Crystal record: Na4AuCoO5 (Cmcm)

The starting structure is Materials Project mp-561744.

VASP relaxed the atoms and the lattice in PBE+U, with PBE PAW potentials (O, Na_pv, Co, Au), a 520 eV cutoff, Gaussian smearing of 0.05 eV, U = 3.32 eV on Co d and 5×5×2 k-points along the computed cell's own vectors. r2SCAN was run once at that geometry, with no U, from the same starting spins. The spins are collinear and spin–orbit coupling is left out, so no moment has an orbital part. An atom's moment is the part within a sphere round it, so the atoms' moments needn't add up to the cell's. In a test, such moments on V to Ni lay typically 0.2 to 0.4 μB from measured ordered moments. In a test, a search of spin orders like the one below ended with antiparallel spins for three in four known antiferromagnets, and with parallel ones for seven in eight ferromagnets.

Computing times, on virtual CPUs of a shared Intel Xeon server
Method | k-points | Work | Runs | Total CPU time
PBE+U (VASP) | 5×5×2 | 1 cell of 22 atoms, relaxed | 9 | 3.4 h
r2SCAN (VASP) | 5×5×2 | 1 cell of 22 atoms, fixed geometry | 1 | 63 min
A total includes any relaxation, mostly from another method's geometry, and further runs for band edges, spin states, other properties or references, whose cells and meshes can differ.

The PBE+U formation energy is against the pure elements, each relaxed by the same method but with no U on Co. It includes the fitted corrections of Wang et al. (2021) that the Materials Project uses: −0.687 eV for each O and −1.638 eV for each Co. In a test on known compounds, such values lay typically 0.05 eV per atom from measured enthalpies, and over 0.18 in one case of ten. It doesn't show whether the crystal is stable against other compounds.

Net spin moment of the 22-atom cell: PBE+U gives 0.00 μB, r2SCAN gives 0.00 μB
Formation energy: PBE+U gives −1.467 eV/atom
Volume: PBE+U gives 13.51 Å³ per atom

In PBE+U the state given has antiparallel spins that cancel, and a gap at the computed k-points. Its spins started with sizes of 0.6 μB on Co. The crystal was first relaxed from a start with parallel spins, and one other pattern of signs was then tried at that geometry. That lay 4 meV per atom of Co below the first state, so it was relaxed in its turn and is the one given. The first had parallel spins, with a net moment of 8.00 μB for this cell. So small a difference leaves the true order open. The relaxation kept the symmetry of the atoms and their starting spins. Any distortions of under 0.02 Å were then averaged out.

The crystal is orthorhombic (Cmcm). Its 22-atom cell in extended XYZ format, in Å:
22
Lattice="4.7966 -2.9265 0 4.7966 2.9265 0 0 0 10.5848" pbc="T T T"
O 3.467 -2.036 6.532
O 6.126 -2.036 9.345
O 3.467 2.036 4.052
O 3.467 2.036 1.24
O 4.797 -0.403 2.646
O 4.797 0.403 7.939
O 6.126 2.036 4.052
O 6.126 -2.036 6.532
O 6.126 2.036 1.24
O 3.467 -2.036 9.345
Na 1.765 1.031 2.646
Na 7.828 1.031 2.646
Na 6.437 0 0
Na 6.437 0 5.292
Na 3.156 0 0
Na 7.828 -1.031 7.939
Na 3.156 0 5.292
Na 1.765 -1.031 7.939
Co 4.797 1.35 2.646
Co 4.797 -1.35 7.939
Au 0 0 0
Au 0 0 5.292

Spin moments in μB, in the same order of atoms:
PBE+U: −0.10 −0.10 0.10 0.10 0.38 −0.38 0.10 −0.10 0.10 −0.10 0.00 0.00 0.00 0.00 0.00 0.00 0.00 0.00 2.97 −2.97 0.00 0.00
r2SCAN: −0.12 −0.12 0.12 0.12 0.42 −0.42 0.12 −0.12 0.12 −0.12 0.00 0.00 0.00 0.00 0.00 0.00 0.00 0.00 2.92 −2.92 0.00 0.00